Tetragonal TiRhNi2 from first principles

This crystal was built from TiRhCu2 (I4/mmm) by replacing Cu by Ni.

How was it computed?
The geometry is from r2SCAN (our DFT code, 500 eV cutoff) under symmetry constraints. Single-point runs followed with PBEsol+SOC (VASP). Values from PBEsol (our DFT code) and the machine-learned potential MACE-MPA-0 follow a separate relaxation.

Computing times, on virtual CPUs of a shared AMD EPYC server
Method | k-points | One run
r2SCAN (our DFT code) | 12×12×12 | 90 s on 1 CPU
PBEsol (our DFT code) | 12×12×12 | 48 s on 1 CPU
PBEsol+SOC (VASP) | 12×12×12 | not given
SCAN+rVV10 (VASP) | 12×12×12 | not given
r2SCAN+rVV10 (our DFT code) | 12×12×12 | 37 s on 1 CPU
MACE-MPA-0 | n/a | under 1 s on 1 CPU
PBEsol+DMFT (w2dynamics) | 18×18×18 | not given
One run is the wall time to compute the 4-atom cell from scratch, at fixed geometry with those k-points, plus any analysis of its bands, orbitals and charges, which differs between methods. DMFT's k-points and times are for primitive cells, which can have fewer atoms, and one run covers its bands and all the iterations of its loop.

r2SCAN tends to overstate a metal's moments. The Fermi velocity is from interpolated bands, which at times puts it 10 to 20% too low. The density of states is a broadened average over interpolated bands, and can be 20% or more from the value at the Fermi level itself. The spins were started parallel, and another order may lie lower.

Where are the atoms?
Tetragonal, I4/mmm (No. 139), with a = 3.610 Å, c = 7.612 Å
Ti 2a (0, 0, 0)
Ni 4d (0, 1/2, 1/4)
Rh 2b (0, 0, 1/2)

What does the calculation predict?
Property | r2SCAN | PBEsol | PBEsol+SOC | MACE-MPA-0
Formation energy (eV/atom) | −0.481 | −0.479 | n/a | −0.472
Spin moment per atom (μB) | 0.27 | 0.18 | 0.19 | n/a
Volume per atom (Å³) | 12.40 | 12.20 | n/a | 12.85
Bulk modulus (GPa) | n/a | 223 | n/a | 206
Density of states at E_F (states/eV per atom) | 0.63 | 1.12 | 1.12 | n/a
Shear modulus (GPa) | n/a | 98 | n/a | 90
Debye temperature from elasticity (K) | n/a | 474 | n/a | 457
Highest phonon at Γ (cm⁻¹) | 261 | 259 | n/a | 217
Mean Fermi velocity (10⁵ m/s) | 2.7 | 1.9 | n/a | n/a

It has no band gap in r2SCAN, and the states at the Fermi level are mainly Ni d and Rh d. The hybrid HSE06 in our DFT code has no result, as its electronic state failed the program's own checks. Dynamical mean-field theory (PBEsol+DMFT in w2dynamics; U = 8.5 eV and J = 0.93 eV on Ni d; U = 4.5 eV and J = 0.67 eV on Rh d; U = 3.7 eV and J = 0.57 eV on Ti d) describes the paramagnet at 600 K. Such results depend on U and J. The paramagnet is a Fermi liquid. It has a mass enhancement of 1.6 and no large unscreened d moment.

What is known of its stability?
At 0 K, r2SCAN finds no imaginary vibration at the zone centre.